Relaxed structures: VAl3

In VAl3, every V atom was replaced by Ti or Ta. Each began in the structure of VAl3, and the atoms and the lattice relaxed within its symmetry.

TaAl3 (I4/mmm), relaxed in PW91 (GPAW):
{"group": "I4/mmm", "cell": {"a": 3.861, "c": 8.578}, "sites": [["Al", "2b", 0, 0, 0.5], ["Al", "4d", 0, 0.5, 0.25], ["Ta", "2a", 0, 0, 0]]}

TiAl3 (I4/mmm), held on the lattice of VAl3, relaxed in PBEsol (VASP):
{"group": "I4/mmm", "cell": {"a": 3.74, "c": 8.249}, "sites": [["Al", "2b", 0, 0, 0.5], ["Al", "4d", 0, 0.5, 0.25], ["Ti", "2a", 0, 0, 0]]}

TiAl3 (I4/mmm), held on the lattice of VAl3, relaxed in PW91 (GPAW):
{"group": "I4/mmm", "cell": {"a": 3.772, "c": 8.321}, "sites": [["Al", "2b", 0, 0, 0.5], ["Al", "4d", 0, 0.5, 0.25], ["Ti", "2a", 0, 0, 0]]}

TiAl3 (I4/mmm), held on the lattice of VAl3, relaxed in r2SCAN (VASP):
{"group": "I4/mmm", "cell": {"a": 3.742, "c": 8.236}, "sites": [["Al", "2b", 0, 0, 0.5], ["Al", "4d", 0, 0.5, 0.25], ["Ti", "2a", 0, 0, 0]]}
